Relaxed structures: HfN

In HfN, one Hf atom in 16 was replaced by Co, Ni or Ga. All runs used one cell of 32 atoms, in which the atoms and the lattice relaxed.

HfN (Fm-3m), relaxed in r2SCAN (VASP):
{"group": "Fm-3m", "cell": {"a": 4.511}, "sites": [["Hf", "4a", 0, 0, 0], ["N", "4b", 0, 0, 0.5]]}

Co substituting for Hf in HfN (Fm-3m), 1 in 16, relaxed in r2SCAN (VASP):
{"group": "Im-3m", "cell": {"a": 8.995}, "sites": [["Co", "2a", 0, 0, 0], ["Hf", "6b", 0, 0, 0.5], ["Hf", "24h", 0, 0.2487, 0.2487], ["N", "8c", 0.25, 0.25, 0.25], ["N", "12d", 0, 0.25, 0.5], ["N", "12e", 0, 0, 0.2513]]}

Co substituting for Hf in HfN (Fm-3m), 1 in 16, relaxed in PBEsol (VASP):
{"group": "Im-3m", "cell": {"a": 8.951}, "sites": [["Co", "2a", 0, 0, 0], ["Hf", "6b", 0, 0, 0.5], ["Hf", "24h", 0, 0.2484, 0.2484], ["N", "8c", 0.25, 0.25, 0.25], ["N", "12d", 0, 0.25, 0.5], ["N", "12e", 0, 0, 0.2518]]}

Ni substituting for Hf in HfN (Fm-3m), 1 in 16, relaxed in r2SCAN (VASP):
{"group": "R3m", "cell": {"a": 12.74, "c": 7.843}, "sites": [["Hf", "9b", 0.0836, 0.1671, 0.6673], ["Hf", "9b", 0.1647, 0.0824, 0.3295], ["Hf", "9b", 0.1677, 0.3354, 0.3348], ["Hf", "18c", 0.0007, 0.2473, 0.0028], ["N", "3a", 0, 0, 0.4964], ["N", "9b", 0.0005, 0.5002, 0.5007], ["N", "9b", 0.0858, 0.1716, 0.1761], ["N", "9b", 0.1729, 0.0865, 0.8332], ["N", "18c", 0.0006, 0.2507, 0.5011], ["Ni", "3a", 0, 0, 0.8992]]}

Ni substituting for Hf in HfN (Fm-3m), 1 in 16, relaxed in PBEsol (VASP):
{"group": "R3m", "cell": {"a": 12.673, "c": 7.81}, "sites": [["Hf", "9b", 0.0838, 0.1675, 0.667], ["Hf", "9b", 0.1649, 0.0824, 0.33], ["Hf", "9b", 0.1677, 0.3354, 0.3347], ["Hf", "18c", 0.0007, 0.2473, 0.0026], ["N", "3a", 0, 0, 0.4976], ["N", "9b", 0.0003, 0.5001, 0.5008], ["N", "9b", 0.0855, 0.171, 0.1757], ["N", "9b", 0.1717, 0.0858, 0.8329], ["N", "18c", 0.0006, 0.2508, 0.501], ["Ni", "3a", 0, 0, 0.9021]]}

Ga substituting for Hf in HfN (Fm-3m), 1 in 16, relaxed in r2SCAN (VASP):
{"group": "Im-3m", "cell": {"a": 9.002}, "sites": [["Ga", "2a", 0, 0, 0], ["Hf", "6b", 0, 0, 0.5], ["Hf", "24h", 0, 0.2518, 0.2518], ["N", "8c", 0.25, 0.25, 0.25], ["N", "12d", 0, 0.25, 0.5], ["N", "12e", 0, 0, 0.2416]]}

Ga substituting for Hf in HfN (Fm-3m), 1 in 16, relaxed in PBEsol (VASP):
{"group": "Im-3m", "cell": {"a": 8.962}, "sites": [["Ga", "2a", 0, 0, 0], ["Hf", "6b", 0, 0, 0.5], ["Hf", "24h", 0, 0.2515, 0.2515], ["N", "8c", 0.25, 0.25, 0.25], ["N", "12d", 0, 0.25, 0.5], ["N", "12e", 0, 0, 0.2424]]}
